Relaxed structures: Ba2Pd3P

In Ba2Pd3P, every Pd atom was replaced by Cu or Ag. Each began in the structure of Ba2Pd3P, and the atoms and the lattice relaxed within its symmetry.

Ba2Pd3P (Pmm2), relaxed in PBEsol:
{"group": "Pmm2", "cell": {"a": 4.257, "b": 4.55, "c": 7.538}, "sites": [["Ba", "1a", 0, 0, 0.0018], ["Ba", "1c", 0.5, 0, 0.4931], ["P", "1d", 0.5, 0.5, 0.8144], ["Pd", "1b", 0, 0.5, 0.337], ["Pd", "1b", 0, 0.5, 0.6891], ["Pd", "1d", 0.5, 0.5, 0.1226]]}

Ba2Cu3P (Pmm2), relaxed in PBEsol:
{"group": "Pmm2", "cell": {"a": 4.137, "b": 4.52, "c": 7.361}, "sites": [["Ba", "1a", 0, 0, 0.9908], ["Ba", "1c", 0.5, 0, 0.4956], ["Cu", "1b", 0, 0.5, 0.3321], ["Cu", "1b", 0, 0.5, 0.6787], ["Cu", "1d", 0.5, 0.5, 0.1409], ["P", "1d", 0.5, 0.5, 0.8197]]}

Ba2Ag3P (Pmm2), relaxed in PBEsol:
{"group": "Pmm2", "cell": {"a": 4.471, "b": 4.474, "c": 8.068}, "sites": [["Ag", "1b", 0, 0.5, 0.3348], ["Ag", "1b", 0, 0.5, 0.6783], ["Ag", "1d", 0.5, 0.5, 0.1376], ["Ba", "1a", 0, 0, 0.9808], ["Ba", "1c", 0.5, 0, 0.5058], ["P", "1d", 0.5, 0.5, 0.8206]]}

Ba2Cu3P (Pmm2), held on the lattice of Ba2Pd3P, relaxed in r2SCAN:
{"group": "Pmm2", "cell": {"a": 4.319, "b": 4.623, "c": 7.609}, "sites": [["Ba", "1a", 0, 0, 0.9885], ["Ba", "1c", 0.5, 0, 0.4968], ["Cu", "1b", 0, 0.5, 0.3303], ["Cu", "1b", 0, 0.5, 0.6809], ["Cu", "1d", 0.5, 0.5, 0.1405], ["P", "1d", 0.5, 0.5, 0.8209]]}

Ba2Cu3P (Pmm2), held on the lattice of Ba2Pd3P, relaxed in PBEsol:
{"group": "Pmm2", "cell": {"a": 4.257, "b": 4.55, "c": 7.538}, "sites": [["Ba", "1a", 0, 0, 0.9893], ["Ba", "1c", 0.5, 0, 0.4966], ["Cu", "1b", 0, 0.5, 0.3308], ["Cu", "1b", 0, 0.5, 0.6814], ["Cu", "1d", 0.5, 0.5, 0.1396], ["P", "1d", 0.5, 0.5, 0.8202]]}
